CsLuFeO3 (Imm2)

CsLuFeO3 was derived from CsLuCuO3 (Imm2; itself made from Ba2CuO3 by substitution) by replacing Cu by Fe.

How was it computed?
LDA: plane-wave DFT (VASP), gave the structure

Computing times, on virtual CPUs of a shared server
Method | k-points | One run
LDA (VASP) | 10×10×10 | 2.2 min on 6 CPUs
One run is the wall time to compute the 6-atom cell from scratch, at fixed geometry with those k-points, plus any analysis of its bands, orbitals and charges, which differs between methods.

A machine-learned potential finds that this structure, once disturbed, distorts and gains at least 440 meV per atom. The density of states is a broadened average over interpolated bands, and can be 20% or more from the value at the Fermi level itself. LDA often misses the gap of magnetic compounds like this one. LDA (VASP): With the Lu_3 pseudopotential, Lu's bonds to O and F come out up to about 1% shorter than in all-electron runs with the same functional, and volumes up to 4% smaller. Bulk CsLuFeO3 was computed with parallel spins. At its relaxed geometry under LDA, one antiparallel start ends about 160 meV per magnetic atom higher, and no other order was tried.

What does the calculation predict?
Method | Formation energy (eV/atom) | Spin moment per atom (μB) | Volume per atom (Å³) | Density of states at E_F (states/eV per atom)
LDA | −1.969 | 0.43 | 14.23 | 0.61

It has no band gap in LDA, and the states at the Fermi level are mainly Fe d. The machine-learned potential PET-OMat-S has no result, as it relaxes the crystal to another structure.

Where are the atoms?
The crystal is orthorhombic (Imm2). Its primitive cell in JSON:
{"lattice_angstrom": [[-3.5559, 0.0, 0.0], [0.0, 4.0488, 0.0], [1.778, -2.0244, -5.9296]], "species": ["O", "O", "O", "Fe", "Cs", "Lu"], "fractional": [[0.9653, 0.9653, 0.9306], [0.8563, 0.3563, 0.7126], [0.1758, 0.6758, 0.3516], [0.0074, 0.5074, 0.0149], [0.6416, 0.1416, 0.2832], [0.3535, 0.8535, 0.707]]}